Relaxed structures: Hf5Se6Te4

In a sheet of Hf5Se6Te4, one Te atom in 8 (site 3 of 4) was replaced by Br, Sb or Bi. All runs used one cell of 30 atoms, in which the atoms and the in-plane lattice relaxed.

A sheet of Hf5Se6Te4, relaxed in PBEsol (our DFT code):
30
Lattice="1.8803 16.3487 0 -7.5172 -0.0005 0 0 0 16.7775" pbc="T T F"
Te -5.638 14.246 6.43
Te -1.88 14.246 6.43
Te -3.757 10.854 6.453
Te 0.002 10.854 6.453
Se -5.638 1.173 6.867
Se -1.879 1.173 6.867
Se -3.758 4.33 6.893
Se 0.001 4.33 6.893
Se -5.638 7.559 6.865
Se -1.88 7.559 6.865
Hf -5.642 9.779 8.307
Hf -1.883 9.779 8.307
Hf -3.757 13.097 8.288
Hf 0.002 13.097 8.288
Hf -3.759 0.026 8.354
Hf 0 0.027 8.354
Hf -5.637 3.308 8.444
Hf -1.878 3.308 8.444
Hf -3.757 6.487 8.419
Hf 0.002 6.487 8.419
Se -5.638 12.009 9.771
Se -1.879 12.01 9.771
Se -3.757 15.211 9.846
Se 0.001 15.211 9.846
Se -5.637 5.463 9.999
Se -1.879 5.464 9.999
Te -3.756 8.752 10.206
Te 0.002 8.753 10.206
Te -3.758 2.141 10.282
Te 0.001 2.141 10.282

A sheet of Hf5Se6Te4, relaxed in BEEF-vdW (VASP):
30
Lattice="1.9354 16.7049 0 -7.7112 -0.0035 0 0 0 16.7775" pbc="T T F"
Te -3.871 11.063 6.428
Te -0.016 11.064 6.428
Te -5.766 14.571 6.393
Te -1.911 14.573 6.393
Se -5.786 1.214 6.879
Se -1.93 1.215 6.879
Se -3.858 4.427 6.936
Se -0.003 4.428 6.936
Se -5.774 7.699 6.897
Se -1.918 7.701 6.897
Hf -3.871 13.378 8.237
Hf -0.015 13.379 8.237
Hf -7.707 0.018 8.34
Hf -3.852 0.02 8.34
Hf -5.715 9.99 8.3
Hf -1.859 9.992 8.3
Hf -5.778 3.376 8.474
Hf -1.923 3.378 8.474
Hf -3.865 6.633 8.459
Hf -0.009 6.635 8.459
Se -5.772 12.287 9.727
Se -1.917 12.289 9.727
Se -3.854 15.529 9.813
Se 0.002 15.531 9.813
Se -5.78 5.576 10.028
Se -1.925 5.578 10.028
Te -3.874 8.959 10.215
Te -0.019 8.961 10.215
Te -3.859 2.174 10.3
Te -0.003 2.175 10.3

A sheet of Hf5Se6Te4, relaxed in r2SCAN (our DFT code):
30
Lattice="1.9351 16.6925 0 -7.7403 0 0 0 0 16.7775" pbc="T T F"
Te -5.805 14.569 6.406
Te -1.935 14.569 6.406
Te -3.871 11.037 6.457
Te -0.001 11.037 6.457
Se -5.805 1.224 6.912
Se -1.935 1.224 6.912
Se -5.805 7.686 6.937
Se -1.935 7.686 6.937
Se -3.871 4.422 6.983
Se 0 4.422 6.983
Hf -3.87 13.37 8.209
Hf 0 13.37 8.209
Hf -3.87 0.022 8.335
Hf 0 0.022 8.335
Hf -5.802 9.986 8.298
Hf -1.932 9.986 8.298
Hf -5.807 3.377 8.493
Hf -1.936 3.377 8.493
Hf -3.871 6.629 8.475
Hf -0.001 6.629 8.475
Se -5.804 12.295 9.677
Se -1.934 12.295 9.677
Se -3.87 15.516 9.77
Se 0 15.516 9.77
Se -5.806 5.578 10.015
Se -1.935 5.578 10.015
Te -3.871 8.968 10.18
Te -0.001 8.968 10.18
Te -3.87 2.168 10.279
Te 0 2.168 10.279

A sheet of Hf5Se6Te4, relaxed in HSE06 (our DFT code):
30
Lattice="1.9294 16.6579 0 -7.7254 0.0009 0 0 0 16.7775" pbc="T T F"
Te -5.799 14.534 6.411
Te -1.936 14.533 6.411
Te -3.854 11.02 6.457
Te 0.009 11.019 6.457
Se -5.793 1.218 6.901
Se -1.93 1.217 6.901
Se -5.797 7.674 6.924
Se -1.935 7.674 6.924
Se -3.861 4.414 6.968
Se 0.002 4.413 6.968
Hf -3.858 13.342 8.217
Hf 0.004 13.342 8.217
Hf -3.864 0.021 8.336
Hf -0.001 0.021 8.336
Hf -5.825 9.969 8.3
Hf -1.962 9.969 8.3
Hf -5.793 3.37 8.487
Hf -1.931 3.369 8.487
Hf -3.859 6.619 8.469
Hf 0.003 6.619 8.469
Se -5.798 12.268 9.696
Se -1.936 12.267 9.696
Se -3.863 15.487 9.783
Se 0 15.486 9.783
Se -5.794 5.567 10.015
Se -1.931 5.567 10.015
Te -3.853 8.947 10.182
Te 0.01 8.947 10.182
Te -3.862 2.166 10.277
Te 0.001 2.165 10.277

Br substituting for Te (site 3 of 4) in a sheet of Hf5Se6Te4, 1 in 8, relaxed in PBEsol (our DFT code):
30
Lattice="1.8839 16.2935 0 -7.5215 -0.0016 0 0 0 16.7775" pbc="T T F"
Te 0.003 10.828 6.413
Te -3.758 10.852 6.391
Te -5.632 14.215 6.45
Te -1.889 14.228 6.444
Se -5.646 1.172 6.919
Se -1.878 1.167 6.913
Se -3.759 4.297 6.934
Se 0 4.269 6.903
Se -5.652 7.526 6.863
Se -1.869 7.525 6.867
Hf -5.593 9.787 8.234
Hf -1.924 9.798 8.231
Hf 0.008 13.037 8.268
Hf -3.763 13.079 8.298
Hf -3.754 -0.001 8.404
Hf -0.007 0.032 8.404
Hf 0.004 6.37 8.364
Hf -3.758 6.486 8.422
Hf -5.619 3.267 8.508
Hf -1.902 3.276 8.507
Se -5.648 11.94 9.772
Se -1.87 11.937 9.767
Br 0.003 8.739 9.914
Se -3.752 15.138 9.896
Se 0.001 15.132 9.878
Se -5.666 5.483 10.01
Se -1.853 5.481 10.013
Te -3.758 8.765 10.167
Te 0.002 2.125 10.342
Te -3.759 2.138 10.352

Br substituting for Te (site 3 of 4) in a sheet of Hf5Se6Te4, 1 in 8, relaxed in BEEF-vdW (VASP):
30
Lattice="1.9291 16.631 0 -7.6957 -0.0024 0 0 0 16.7775" pbc="T T F"
Te 0.003 11.033 6.404
Te -3.845 11.058 6.371
Te -5.76 14.515 6.43
Te -1.929 14.525 6.424
Se -5.774 1.201 6.925
Se -1.922 1.197 6.918
Se -3.845 4.386 6.949
Se 0 4.355 6.909
Se -5.784 7.678 6.881
Se -1.909 7.678 6.886
Hf -5.706 10.003 8.23
Hf -1.984 10.011 8.229
Hf 0.008 13.308 8.244
Hf -3.85 13.364 8.278
Hf -0.009 0.032 8.4
Hf 0.004 6.475 8.365
Hf -3.847 6.62 8.429
Hf -1.908 16.626 8.398
Hf -5.745 3.324 8.525
Hf -1.951 3.338 8.524
Se -1.913 12.197 9.75
Se -5.776 12.198 9.755
Br 0.003 8.929 9.931
Se -3.838 15.45 9.887
Se 0.004 15.443 9.866
Se -5.796 5.594 10.019
Se -1.895 5.592 10.021
Te -3.845 8.949 10.18
Te -3.846 2.182 10.37
Te 0.002 2.17 10.354

Br substituting for Te (site 3 of 4) in a sheet of Hf5Se6Te4, 1 in 8, relaxed in r2SCAN (our DFT code):
30
Lattice="1.9255 16.6236 0 -7.6893 -0.0015 0 0 0 16.7775" pbc="T T F"
Te -3.842 11.043 6.387
Te 0.002 11.02 6.416
Te -5.756 14.516 6.446
Te -1.928 14.523 6.441
Se -5.778 7.667 6.908
Se -1.91 7.667 6.91
Se -5.769 1.21 6.96
Se -1.921 1.207 6.954
Se -3.843 4.387 6.991
Se 0 4.359 6.951
Hf -5.708 9.991 8.22
Hf -1.971 9.997 8.219
Hf 0.005 13.302 8.226
Hf -3.846 13.347 8.259
Hf -3.836 0.002 8.398
Hf -0.007 0.026 8.401
Hf 0.002 6.492 8.375
Hf -3.845 6.616 8.446
Hf -5.747 3.333 8.54
Hf -1.946 3.342 8.54
Se -5.774 12.191 9.712
Se -1.911 12.189 9.708
Se 0.001 15.428 9.832
Br 0.002 8.929 9.906
Se -3.838 15.434 9.851
Se -5.795 5.597 10.007
Se -1.893 5.597 10.008
Te -3.843 8.955 10.15
Te 0.001 2.167 10.338
Te -3.844 2.175 10.352

Br substituting for Te (site 3 of 4) in a sheet of Hf5Se6Te4, 1 in 8, relaxed in HSE06 (our DFT code):
30
Lattice="1.9208 16.5863 0 -7.6711 -0.0014 0 0 0 16.7775" pbc="T T F"
Te -3.833 11.025 6.387
Te 0.002 11.001 6.416
Te -5.742 14.478 6.449
Te -1.924 14.485 6.444
Se -5.755 1.203 6.948
Se -1.916 1.2 6.941
Se 0 4.349 6.937
Se -5.765 7.655 6.897
Se -1.905 7.655 6.899
Se -3.834 4.377 6.976
Hf -5.696 9.974 8.225
Hf -1.967 9.979 8.224
Hf 0.005 13.27 8.232
Hf -3.837 13.313 8.264
Hf -3.827 -0.001 8.397
Hf -0.007 0.022 8.401
Hf 0.002 6.482 8.371
Hf -3.835 6.604 8.441
Hf -5.734 3.324 8.533
Hf -1.94 3.332 8.533
Se -5.761 12.161 9.732
Se -1.906 12.16 9.729
Se 0.001 15.396 9.845
Br 0.002 8.906 9.908
Se -3.829 15.402 9.863
Se -5.781 5.585 10.008
Se -1.889 5.584 10.009
Te -3.834 8.933 10.154
Te -3.834 2.172 10.349
Te 0.001 2.164 10.335

Sb substituting for Te (site 3 of 4) in a sheet of Hf5Se6Te4, 1 in 8, relaxed in PBEsol (our DFT code):
30
Lattice="1.8743 16.3625 0 -7.4965 -0.0001 0 0 0 16.7775" pbc="T T F"
Te -5.619 14.257 6.427
Te -1.878 14.256 6.429
Te -3.748 10.83 6.478
Te 0 10.865 6.45
Se -5.623 1.179 6.859
Se -1.873 1.178 6.861
Se -3.748 4.338 6.885
Se 0 4.358 6.888
Se -5.605 7.554 6.852
Se -1.891 7.555 6.851
Hf -7.494 0.017 8.341
Hf -3.752 0.031 8.341
Hf -5.649 9.766 8.324
Hf -1.847 9.763 8.326
Hf -3.746 13.081 8.29
Hf -0.001 13.1 8.29
Hf -5.633 3.338 8.424
Hf -1.864 3.335 8.424
Hf -3.748 6.503 8.422
Hf 0 6.555 8.441
Se -5.629 12.024 9.775
Se -1.868 12.025 9.776
Se -3.749 15.225 9.834
Se 0.001 15.229 9.835
Se -5.618 5.461 10
Se -1.877 5.461 10
Te -3.749 8.744 10.226
Te -3.749 2.144 10.267
Te 0.001 2.143 10.271
Sb 0 8.756 10.261

Sb substituting for Te (site 3 of 4) in a sheet of Hf5Se6Te4, 1 in 8, relaxed in BEEF-vdW (VASP):
30
Lattice="1.912 16.6842 0 -7.6508 0.0003 0 0 0 16.7775" pbc="T T F"
Te -0.001 11.07 6.433
Te -5.736 14.539 6.408
Te -1.917 14.539 6.411
Te -3.825 11.036 6.463
Se -5.739 1.205 6.86
Se -1.912 1.203 6.862
Se -3.825 4.427 6.888
Se -0.001 4.443 6.892
Se -5.721 7.699 6.856
Se -1.93 7.699 6.856
Hf -3.828 0.034 8.341
Hf 0.003 0.018 8.339
Hf -5.771 9.954 8.323
Hf -1.882 9.951 8.324
Hf -3.823 13.34 8.277
Hf -0.002 13.358 8.279
Hf -5.75 3.404 8.428
Hf -1.901 3.402 8.428
Hf -3.825 6.629 8.432
Hf 0.001 6.694 8.451
Se -5.745 12.264 9.765
Se -1.908 12.264 9.767
Se -3.827 15.52 9.829
Se 0 15.524 9.83
Se -5.735 5.568 10.009
Se -1.915 5.567 10.008
Te -3.826 8.92 10.24
Te -3.826 2.189 10.279
Te 0 2.188 10.283
Sb 0 8.935 10.291

Sb substituting for Te (site 3 of 4) in a sheet of Hf5Se6Te4, 1 in 8, relaxed in r2SCAN (our DFT code):
30
Lattice="1.9132 16.6871 0 -7.6556 0.0003 0 0 0 16.7775" pbc="T T F"
Te -5.74 14.547 6.423
Te -1.917 14.548 6.425
Te -3.828 11.035 6.479
Te -0.001 11.066 6.451
Se -5.742 1.212 6.891
Se -1.913 1.211 6.893
Se -3.828 4.424 6.93
Se 0 4.437 6.933
Se -5.724 7.697 6.893
Se -1.931 7.697 6.892
Hf -3.831 0.032 8.34
Hf 0.003 0.021 8.337
Hf -5.773 9.957 8.32
Hf -1.883 9.956 8.32
Hf -3.827 13.346 8.258
Hf -0.002 13.364 8.26
Hf -5.753 3.401 8.447
Hf -1.904 3.398 8.447
Hf -3.828 6.624 8.441
Hf 0 6.684 8.458
Se -5.747 12.274 9.722
Se -1.91 12.273 9.723
Se -3.829 15.518 9.794
Se 0 15.522 9.795
Se -5.739 5.57 9.994
Se -1.916 5.57 9.994
Te -3.829 8.93 10.212
Sb 0 8.946 10.248
Te -3.828 2.183 10.261
Te 0.001 2.181 10.266

Sb substituting for Te (site 3 of 4) in a sheet of Hf5Se6Te4, 1 in 8, relaxed in HSE06 (our DFT code):
30
Lattice="1.9078 16.6432 0 -7.6353 0.0005 0 0 0 16.7775" pbc="T T F"
Te -5.725 14.5 6.433
Te -1.914 14.5 6.435
Te -3.818 11.013 6.484
Te -0.001 11.046 6.453
Se -5.728 1.202 6.878
Se -1.908 1.2 6.88
Se -3.818 4.413 6.91
Se -0.001 4.428 6.914
Se -5.708 7.683 6.875
Se -1.928 7.683 6.875
Hf -3.821 0.033 8.342
Hf 0.001 0.019 8.34
Hf -5.758 9.933 8.32
Hf -1.879 9.931 8.321
Hf -3.815 13.313 8.272
Hf -0.001 13.328 8.274
Hf -5.737 3.389 8.438
Hf -1.897 3.388 8.438
Hf -3.818 6.606 8.431
Hf 0 6.669 8.445
Se -5.732 12.235 9.746
Se -1.905 12.235 9.747
Se -3.819 15.483 9.812
Se -0.001 15.487 9.813
Se -5.725 5.556 9.991
Se -1.911 5.555 9.991
Te -3.818 8.902 10.215
Te -3.819 2.184 10.256
Te 0 2.181 10.261
Sb -0.001 8.918 10.259

Bi substituting for Te (site 3 of 4) in a sheet of Hf5Se6Te4, 1 in 8, relaxed in PBEsol (our DFT code):
30
Lattice="1.8744 16.3501 0 -7.5052 0.0009 0 0 0 16.7775" pbc="T T F"
Te -0.002 10.867 6.441
Te -1.884 14.249 6.442
Te -5.625 14.252 6.44
Te -3.754 10.842 6.466
Se -5.611 7.551 6.832
Se -1.895 7.552 6.832
Se -5.629 1.171 6.871
Se -1.876 1.169 6.873
Se -3.752 4.325 6.883
Se -0.001 4.334 6.881
Hf -5.645 9.77 8.286
Hf -1.862 9.767 8.288
Hf -3.752 13.081 8.3
Hf -0.004 13.097 8.294
Hf -3.755 0.034 8.358
Hf 0.002 0.016 8.36
Hf -5.639 3.327 8.431
Hf -1.868 3.325 8.431
Hf -3.753 6.487 8.406
Hf 0 6.53 8.386
Se -5.643 12.001 9.771
Se -1.866 12.003 9.773
Se -0.001 15.216 9.85
Se -3.755 15.212 9.853
Se -5.632 5.474 9.985
Se -1.874 5.474 9.984
Te -3.755 8.74 10.208
Te -3.753 2.152 10.277
Te 0.002 2.151 10.278
Bi -0.002 8.744 10.372

Bi substituting for Te (site 3 of 4) in a sheet of Hf5Se6Te4, 1 in 8, relaxed in BEEF-vdW (VASP):
30
Lattice="1.9145 16.6715 0 -7.6691 0.0013 0 0 0 16.7775" pbc="T T F"
Te -3.836 11.05 6.447
Te -0.002 11.073 6.422
Te -5.75 14.532 6.425
Te -1.925 14.532 6.428
Se -5.734 7.696 6.836
Se -1.936 7.695 6.836
Se -5.752 1.196 6.875
Se -1.916 1.193 6.877
Se -3.834 4.411 6.89
Se -0.001 4.417 6.888
Hf -5.774 9.961 8.278
Hf -1.904 9.958 8.278
Hf -3.835 13.345 8.283
Hf -0.004 13.359 8.282
Hf -7.666 0.019 8.361
Hf -3.836 0.036 8.362
Hf -5.763 3.388 8.442
Hf -1.909 3.386 8.441
Hf -3.835 6.607 8.414
Hf 0.001 6.66 8.386
Se -5.766 12.24 9.758
Se -1.91 12.24 9.759
Se -0.003 15.511 9.848
Se -3.837 15.506 9.85
Se -5.757 5.584 9.992
Se -1.912 5.583 9.992
Te -3.836 8.918 10.215
Te -3.835 2.201 10.289
Te 0.001 2.196 10.291
Bi -0.002 8.929 10.408

Bi substituting for Te (site 3 of 4) in a sheet of Hf5Se6Te4, 1 in 8, relaxed in r2SCAN (our DFT code):
30
Lattice="1.9156 16.6812 0 -7.6689 0.0008 0 0 0 16.7775" pbc="T T F"
Te -0.002 11.071 6.44
Te -5.749 14.547 6.436
Te -1.923 14.547 6.438
Te -3.835 11.049 6.463
Se -5.752 1.206 6.906
Se -1.916 1.204 6.907
Se -3.834 4.413 6.933
Se 0 4.416 6.931
Se -5.734 7.695 6.876
Se -1.934 7.695 6.876
Hf -5.771 9.967 8.276
Hf -1.899 9.965 8.278
Hf -3.835 13.353 8.261
Hf -0.003 13.368 8.26
Hf -3.837 0.032 8.357
Hf 0.002 0.02 8.355
Hf -3.835 6.608 8.426
Hf 0 6.657 8.406
Hf -5.761 3.388 8.461
Hf -1.908 3.386 8.46
Se -5.763 12.256 9.714
Se -1.91 12.256 9.715
Se -3.836 15.509 9.811
Se -0.001 15.514 9.809
Se -5.755 5.585 9.981
Se -1.913 5.585 9.981
Te -3.836 8.933 10.19
Te -3.835 2.192 10.271
Te 0.001 2.188 10.274
Bi -0.002 8.946 10.359

Bi substituting for Te (site 3 of 4) in a sheet of Hf5Se6Te4, 1 in 8, relaxed in HSE06 (our DFT code):
30
Lattice="1.9093 16.6455 0 -7.6476 0.0012 0 0 0 16.7775" pbc="T T F"
Te -0.002 11.055 6.443
Te -5.735 14.508 6.445
Te -1.92 14.508 6.447
Te -3.825 11.031 6.469
Se -5.736 1.197 6.891
Se -1.911 1.194 6.892
Se -3.824 4.405 6.912
Se -0.001 4.41 6.911
Se -5.718 7.686 6.861
Se -1.93 7.686 6.861
Hf -5.759 9.948 8.28
Hf -1.895 9.946 8.282
Hf -3.824 13.326 8.275
Hf -0.002 13.339 8.273
Hf -3.827 0.033 8.358
Hf 0.001 0.019 8.356
Hf -5.745 3.379 8.449
Hf -1.903 3.377 8.449
Hf -3.823 6.595 8.417
Hf 0.001 6.645 8.398
Se -5.747 12.226 9.737
Se -1.906 12.225 9.737
Se -3.827 15.482 9.827
Se -0.003 15.487 9.825
Se -5.739 5.571 9.977
Se -1.908 5.57 9.978
Te -3.825 8.908 10.196
Te -3.825 2.193 10.264
Te 0 2.189 10.267
Bi -0.001 8.919 10.371
